Relaxed structures: Hf5S6Te4

Biaxial strain was applied to Hf5S6Te4 in the (0001) plane. Positive strain is tensile. Indices refer to the conventional cell of the ordered crystal (P3m1). The atoms and the rest of the lattice relaxed, so that the only stress is the imposed one.

Hf5S6Te4 (P3m1), relaxed in rev-vdW-DF2 (VASP):
{"group": "P3m1", "cell": {"a": 3.73, "c": 31.23}, "sites": [["Hf", "1a", 0, 0, 0.192], ["Hf", "1a", 0, 0, 0.421], ["Hf", "1a", 0, 0, 0.6024], ["Hf", "1a", 0, 0, 0.7839], ["Hf", "1a", 0, 0, 0.9881], ["S", "1b", "1/3", "2/3", 0.4634], ["S", "1b", "1/3", "2/3", 0.6473], ["S", "1c", "2/3", "1/3", 0.1493], ["S", "1c", "2/3", "1/3", 0.5575], ["S", "1c", "2/3", "1/3", 0.7416], ["S", "1c", "2/3", "1/3", 0.9454], ["Te", "1b", "1/3", "2/3", 0.0496], ["Te", "1b", "1/3", "2/3", 0.2535], ["Te", "1b", "1/3", "2/3", 0.8455], ["Te", "1c", "2/3", "1/3", 0.3594]]}

Hf5S6Te4 (P3m1), +0.75% biaxial strain in the (0001) plane, relaxed in r2SCAN+D3(BJ) (VASP):
{"group": "P3m1", "cell": {"a": 3.777, "c": 31.237}, "sites": [["Hf", "1a", 0, 0, 0.1922], ["Hf", "1a", 0, 0, 0.421], ["Hf", "1a", 0, 0, 0.6024], ["Hf", "1a", 0, 0, 0.7838], ["Hf", "1a", 0, 0, 0.9881], ["S", "1b", "1/3", "2/3", 0.4622], ["S", "1b", "1/3", "2/3", 0.646], ["S", "1c", "2/3", "1/3", 0.1508], ["S", "1c", "2/3", "1/3", 0.5588], ["S", "1c", "2/3", "1/3", 0.7427], ["S", "1c", "2/3", "1/3", 0.9468], ["Te", "1b", "1/3", "2/3", 0.0481], ["Te", "1b", "1/3", "2/3", 0.2521], ["Te", "1b", "1/3", "2/3", 0.8439], ["Te", "1c", "2/3", "1/3", 0.361]]}

Hf5S6Te4 (P3m1), +0.75% biaxial strain in the (0001) plane, relaxed in rev-vdW-DF2 (VASP):
{"group": "P3m1", "cell": {"a": 3.758, "c": 31.106}, "sites": [["Hf", "1a", 0, 0, 0.1921], ["Hf", "1a", 0, 0, 0.421], ["Hf", "1a", 0, 0, 0.6024], ["Hf", "1a", 0, 0, 0.7838], ["Hf", "1a", 0, 0, 0.988], ["S", "1b", "1/3", "2/3", 0.463], ["S", "1b", "1/3", "2/3", 0.647], ["S", "1c", "2/3", "1/3", 0.1497], ["S", "1c", "2/3", "1/3", 0.5577], ["S", "1c", "2/3", "1/3", 0.7418], ["S", "1c", "2/3", "1/3", 0.9457], ["Te", "1b", "1/3", "2/3", 0.0494], ["Te", "1b", "1/3", "2/3", 0.2534], ["Te", "1b", "1/3", "2/3", 0.8452], ["Te", "1c", "2/3", "1/3", 0.3596]]}

Hf5S6Te4 (P3m1), +1.5% biaxial strain in the (0001) plane, relaxed in r2SCAN+D3(BJ) (VASP):
{"group": "P3m1", "cell": {"a": 3.806, "c": 31.107}, "sites": [["Hf", "1a", 0, 0, 0.1921], ["Hf", "1a", 0, 0, 0.421], ["Hf", "1a", 0, 0, 0.6024], ["Hf", "1a", 0, 0, 0.7838], ["Hf", "1a", 0, 0, 0.988], ["S", "1b", "1/3", "2/3", 0.4619], ["S", "1b", "1/3", "2/3", 0.6457], ["S", "1c", "2/3", "1/3", 0.1511], ["S", "1c", "2/3", "1/3", 0.5591], ["S", "1c", "2/3", "1/3", 0.743], ["S", "1c", "2/3", "1/3", 0.9471], ["Te", "1b", "1/3", "2/3", 0.0479], ["Te", "1b", "1/3", "2/3", 0.252], ["Te", "1b", "1/3", "2/3", 0.8437], ["Te", "1c", "2/3", "1/3", 0.3611]]}

Hf5S6Te4 (P3m1), +1.5% biaxial strain in the (0001) plane, relaxed in rev-vdW-DF2 (VASP):
{"group": "P3m1", "cell": {"a": 3.786, "c": 30.981}, "sites": [["Hf", "1a", 0, 0, 0.1922], ["Hf", "1a", 0, 0, 0.421], ["Hf", "1a", 0, 0, 0.6023], ["Hf", "1a", 0, 0, 0.7836], ["Hf", "1a", 0, 0, 0.988], ["S", "1b", "1/3", "2/3", 0.4627], ["S", "1b", "1/3", "2/3", 0.6467], ["S", "1c", "2/3", "1/3", 0.1502], ["S", "1c", "2/3", "1/3", 0.5579], ["S", "1c", "2/3", "1/3", 0.742], ["S", "1c", "2/3", "1/3", 0.9461], ["Te", "1b", "1/3", "2/3", 0.0493], ["Te", "1b", "1/3", "2/3", 0.2534], ["Te", "1b", "1/3", "2/3", 0.845], ["Te", "1c", "2/3", "1/3", 0.3597]]}

Hf5S6Te4 (P3m1), +2.25% biaxial strain in the (0001) plane, relaxed in r2SCAN+D3(BJ) (VASP):
{"group": "P3m1", "cell": {"a": 3.834, "c": 30.981}, "sites": [["Hf", "1a", 0, 0, 0.1922], ["Hf", "1a", 0, 0, 0.421], ["Hf", "1a", 0, 0, 0.6024], ["Hf", "1a", 0, 0, 0.7837], ["Hf", "1a", 0, 0, 0.988], ["S", "1b", "1/3", "2/3", 0.4616], ["S", "1b", "1/3", "2/3", 0.6454], ["S", "1c", "2/3", "1/3", 0.1514], ["S", "1c", "2/3", "1/3", 0.5593], ["S", "1c", "2/3", "1/3", 0.7432], ["S", "1c", "2/3", "1/3", 0.9473], ["Te", "1b", "1/3", "2/3", 0.0478], ["Te", "1b", "1/3", "2/3", 0.2519], ["Te", "1b", "1/3", "2/3", 0.8435], ["Te", "1c", "2/3", "1/3", 0.3612]]}

Hf5S6Te4 (P3m1), +2.25% biaxial strain in the (0001) plane, relaxed in rev-vdW-DF2 (VASP):
{"group": "P3m1", "cell": {"a": 3.814, "c": 30.833}, "sites": [["Hf", "1a", 0, 0, 0.1923], ["Hf", "1a", 0, 0, 0.421], ["Hf", "1a", 0, 0, 0.6023], ["Hf", "1a", 0, 0, 0.7835], ["Hf", "1a", 0, 0, 0.9879], ["S", "1b", "1/3", "2/3", 0.4624], ["S", "1b", "1/3", "2/3", 0.6464], ["S", "1c", "2/3", "1/3", 0.1506], ["S", "1c", "2/3", "1/3", 0.5581], ["S", "1c", "2/3", "1/3", 0.7421], ["S", "1c", "2/3", "1/3", 0.9463], ["Te", "1b", "1/3", "2/3", 0.0491], ["Te", "1b", "1/3", "2/3", 0.2534], ["Te", "1b", "1/3", "2/3", 0.8447], ["Te", "1c", "2/3", "1/3", 0.3598]]}

Hf5S6Te4 (P3m1), +2.25% biaxial strain in the (0001) plane, other dimensions held, relaxed in r2SCAN+D3(BJ) (VASP):
{"group": "P3m1", "cell": {"a": 3.834, "c": 31.361}, "sites": [["Hf", "1a", 0, 0, 0.1923], ["Hf", "1a", 0, 0, 0.4207], ["Hf", "1a", 0, 0, 0.6022], ["Hf", "1a", 0, 0, 0.7839], ["Hf", "1a", 0, 0, 0.9883], ["S", "1b", "1/3", "2/3", 0.4609], ["S", "1b", "1/3", "2/3", 0.6448], ["S", "1c", "2/3", "1/3", 0.152], ["S", "1c", "2/3", "1/3", 0.5596], ["S", "1c", "2/3", "1/3", 0.7438], ["S", "1c", "2/3", "1/3", 0.9481], ["Te", "1b", "1/3", "2/3", 0.0474], ["Te", "1b", "1/3", "2/3", 0.2514], ["Te", "1b", "1/3", "2/3", 0.8431], ["Te", "1c", "2/3", "1/3", 0.3616]]}

Hf5S6Te4 (P3m1), +2.25% biaxial strain in the (0001) plane, other dimensions held, relaxed in rev-vdW-DF2 (VASP):
{"group": "P3m1", "cell": {"a": 3.814, "c": 31.231}, "sites": [["Hf", "1a", 0, 0, 0.1923], ["Hf", "1a", 0, 0, 0.4209], ["Hf", "1a", 0, 0, 0.6022], ["Hf", "1a", 0, 0, 0.7837], ["Hf", "1a", 0, 0, 0.9881], ["S", "1b", "1/3", "2/3", 0.4618], ["S", "1b", "1/3", "2/3", 0.6459], ["S", "1c", "2/3", "1/3", 0.151], ["S", "1c", "2/3", "1/3", 0.5586], ["S", "1c", "2/3", "1/3", 0.7428], ["S", "1c", "2/3", "1/3", 0.9469], ["Te", "1b", "1/3", "2/3", 0.0486], ["Te", "1b", "1/3", "2/3", 0.2527], ["Te", "1b", "1/3", "2/3", 0.8443], ["Te", "1c", "2/3", "1/3", 0.3603]]}
